ZrCu4Sn (F-43m)

ZrCu4Sn was built from ZrNi4Sn (F-43m) by replacing Ni by Cu.

Structure relaxed by r2SCAN in our DFT code. Relaxed separately: the hybrid HSE06 (our DFT code) and the machine-learned potential MACE-MPA-0.

Computing times, on virtual CPUs of a shared AMD EPYC server
Method | k-points | One run
r2SCAN (our DFT code) | 9×9×9 | 36 s on 1 CPU
r2SCAN (GPAW, second run) | 9×9×9 | not given
HSE06 (our DFT code) | 7×7×7 | 49 s on 4 CPUs
MACE-MPA-0 | n/a | under 1 s on 1 CPU
One run is the wall time to compute the 6-atom cell from scratch, at fixed geometry with those k-points, plus any analysis of its bands, orbitals and charges, which differs between methods.

A machine-learned potential finds that this structure, once disturbed, distorts and gains at least 25 meV per atom. HSE06 tends to make a metal's bands too wide and its moments too large, so a GGA is often nearer to measurement. The density of states is a broadened average over interpolated bands, and can be 20% or more from the value at the Fermi level itself.

data_ZrCu4Sn
_symmetry_space_group_name_H-M 'F-43m'
_symmetry_Int_Tables_number 216
_cell_length_a 7.076
_cell_length_b 7.076
_cell_length_c 7.076
_cell_angle_alpha 90
_cell_angle_beta 90
_cell_angle_gamma 90
loop_
_atom_site_label
_atom_site_fract_x
_atom_site_fract_y
_atom_site_fract_z
Cu1 0.1257 0.1257 0.6257
Zr1 0 0 0
Sn1 0.25 0.25 0.25

Formation energy (eV/atom): r2SCAN gives −0.065, HSE06 gives −0.052, MACE-MPA-0 gives −0.090
Volume per atom (Å³): r2SCAN gives 14.76, HSE06 gives 15.09, MACE-MPA-0 gives 14.97
Density of states at E_F (states/eV per atom): r2SCAN gives 0.87, HSE06 gives 0.79
Highest phonon at Γ (cm⁻¹): r2SCAN gives 288, HSE06 gives 279, MACE-MPA-0 gives 265

It has no band gap in r2SCAN. It has none in HSE06 either.

At 0 K, r2SCAN finds no imaginary vibration at the zone centre, though PBEsol in our DFT code finds it unstable against strain.